Relaxed structures: Mg2Zn3O5

Biaxial strain was applied to Mg2Zn3O5 in the (001) plane. Positive strain is tensile. Indices refer to the conventional cell of the ordered crystal (Cm). On the cubic axes of the simpler crystal in which Mg and Zn aren't told apart, (001) is of the type {311}. The atoms and the rest of the lattice relaxed, so that the only stress is the imposed one.

Mg2Zn3O5 (Cm), relaxed in r2SCAN (VASP):
{"group": "Cm", "cell": {"a": 10.669, "b": 3.232, "c": 7.891, "beta": 119.61}, "sites": [["Mg", "2a", 0.2984, 0.5, 0.1981], ["Mg", "2a", 0.3986, 0, 0.5993], ["O", "2a", 0.0984, 0.5, 0.6494], ["O", "2a", 0.2014, 0, 0.0523], ["O", "2a", 0.3025, 0.5, 0.45], ["O", "2a", 0.4001, 0, 0.8487], ["O", "2a", 0.4986, 0.5, 0.2504], ["Zn", "2a", 0.0001, 0, 0.0009], ["Zn", "2a", 0.1023, 0.5, 0.4004], ["Zn", "2a", 0.1996, 0, 0.8004]]}

Mg2Zn3O5 (Cm), -0.5% biaxial strain in the (001) plane, relaxed in r2SCAN (VASP):
{"group": "Cm", "cell": {"a": 10.618, "b": 3.216, "c": 7.897, "beta": 119.03}, "sites": [["Mg", "2a", 0.1014, 0.5, 0.4007], ["Mg", "2a", 0.2017, 0, 0.8017], ["O", "2a", 0.0012, 0, 0.7497], ["O", "2a", 0.0999, 0.5, 0.1516], ["O", "2a", 0.1972, 0, 0.55], ["O", "2a", 0.2985, 0.5, 0.9476], ["O", "2a", 0.4014, 0, 0.3507], ["Zn", "2a", 0.0003, 0, 0.9992], ["Zn", "2a", 0.3007, 0.5, 0.1993], ["Zn", "2a", 0.3977, 0, 0.5996]]}

Mg2Zn3O5 (Cm), -0.5% biaxial strain in the (001) plane, relaxed in PBE (VASP):
{"group": "Cm", "cell": {"a": 10.75, "b": 3.259, "c": 8.0, "beta": 119.06}, "sites": [["Mg", "2a", 0.1019, 0.5, 0.4012], ["Mg", "2a", 0.2018, 0, 0.8017], ["O", "2a", 0.0014, 0, 0.7498], ["O", "2a", 0.0998, 0.5, 0.1521], ["O", "2a", 0.197, 0, 0.5502], ["O", "2a", 0.298, 0.5, 0.947], ["O", "2a", 0.4018, 0, 0.3506], ["Zn", "2a", 0.3006, 0.5, 0.1991], ["Zn", "2a", 0.3977, 0, 0.5991], ["Zn", "2a", 0.5, 0.5, 0.9992]]}

Mg2Zn3O5 (Cm), -1% biaxial strain in the (001) plane, relaxed in r2SCAN (VASP):
{"group": "Cm", "cell": {"a": 10.565, "b": 3.2, "c": 7.907, "beta": 118.48}, "sites": [["Mg", "2a", 0.2982, 0.5, 0.1985], ["Mg", "2a", 0.3983, 0, 0.5992], ["O", "2a", 0.0988, 0.5, 0.6493], ["O", "2a", 0.2017, 0, 0.0522], ["O", "2a", 0.303, 0.5, 0.4498], ["O", "2a", 0.4002, 0, 0.8481], ["O", "2a", 0.4991, 0.5, 0.2502], ["Zn", "2a", 0.1021, 0.5, 0.401], ["Zn", "2a", 0.1991, 0, 0.801], ["Zn", "2a", 0.4994, 0.5, 0.0008]]}

Mg2Zn3O5 (Cm), -1% biaxial strain in the (001) plane, relaxed in PBE (VASP):
{"group": "Cm", "cell": {"a": 10.696, "b": 3.242, "c": 8.007, "beta": 118.52}, "sites": [["Mg", "2a", 0.2981, 0.5, 0.1985], ["Mg", "2a", 0.398, 0, 0.5988], ["O", "2a", 0.0984, 0.5, 0.6493], ["O", "2a", 0.2022, 0, 0.0529], ["O", "2a", 0.3032, 0.5, 0.4497], ["O", "2a", 0.4003, 0, 0.8477], ["O", "2a", 0.4987, 0.5, 0.25], ["Zn", "2a", 0.1021, 0.5, 0.401], ["Zn", "2a", 0.1992, 0, 0.8012], ["Zn", "2a", 0.4998, 0.5, 0.0008]]}

Mg2Zn3O5 (Cm), -1.5% biaxial strain in the (001) plane, relaxed in r2SCAN (VASP):
{"group": "Cm", "cell": {"a": 10.512, "b": 3.184, "c": 7.917, "beta": 117.94}, "sites": [["Mg", "2a", 0.1019, 0.5, 0.4008], ["Mg", "2a", 0.2019, 0, 0.8012], ["O", "2a", 0.0008, 0, 0.7501], ["O", "2a", 0.0995, 0.5, 0.1522], ["O", "2a", 0.197, 0, 0.5504], ["O", "2a", 0.298, 0.5, 0.9478], ["O", "2a", 0.4011, 0, 0.3507], ["Zn", "2a", 0.0006, 0, 0.9992], ["Zn", "2a", 0.3009, 0.5, 0.1987], ["Zn", "2a", 0.3983, 0, 0.5988]]}

Mg2Zn3O5 (Cm), -1.5% biaxial strain in the (001) plane, relaxed in PBE (VASP):
{"group": "Cm", "cell": {"a": 10.642, "b": 3.226, "c": 8.015, "beta": 118.0}, "sites": [["Mg", "2a", 0.298, 0.5, 0.1988], ["Mg", "2a", 0.3978, 0, 0.5989], ["O", "2a", 0.0985, 0.5, 0.6493], ["O", "2a", 0.2024, 0, 0.0529], ["O", "2a", 0.3033, 0.5, 0.4496], ["O", "2a", 0.4005, 0, 0.8474], ["O", "2a", 0.4989, 0.5, 0.2498], ["Zn", "2a", 0.1019, 0.5, 0.4011], ["Zn", "2a", 0.199, 0, 0.8015], ["Zn", "2a", 0.4996, 0.5, 0.0007]]}

Mg2Zn3O5 (Cm), -1.5% biaxial strain in the (001) plane, other dimensions held, relaxed in r2SCAN (VASP):
{"group": "Cm", "cell": {"a": 10.511, "b": 3.184, "c": 7.863, "beta": 119.25}, "sites": [["Mg", "2a", 0.2983, 0.5, 0.1989], ["Mg", "2a", 0.3984, 0, 0.5995], ["O", "2a", 0.0985, 0.5, 0.6488], ["O", "2a", 0.2018, 0, 0.0522], ["O", "2a", 0.303, 0.5, 0.4496], ["O", "2a", 0.4003, 0, 0.8477], ["O", "2a", 0.4988, 0.5, 0.2498], ["Zn", "2a", 0.1021, 0.5, 0.401], ["Zn", "2a", 0.1992, 0, 0.8011], ["Zn", "2a", 0.4997, 0.5, 0.0013]]}

Mg2Zn3O5 (Cm), -1.5% biaxial strain in the (001) plane, other dimensions held, relaxed in PBE (VASP):
{"group": "Cm", "cell": {"a": 10.641, "b": 3.226, "c": 7.965, "beta": 119.24}, "sites": [["Mg", "2a", 0.102, 0.5, 0.401], ["Mg", "2a", 0.2018, 0, 0.8012], ["O", "2a", 0.0014, 0, 0.7503], ["O", "2a", 0.0998, 0.5, 0.1528], ["O", "2a", 0.1967, 0, 0.5505], ["O", "2a", 0.2977, 0.5, 0.9472], ["O", "2a", 0.4018, 0, 0.351], ["Zn", "2a", 0.0002, 0, 0.9989], ["Zn", "2a", 0.3007, 0.5, 0.1985], ["Zn", "2a", 0.3978, 0, 0.5986]]}
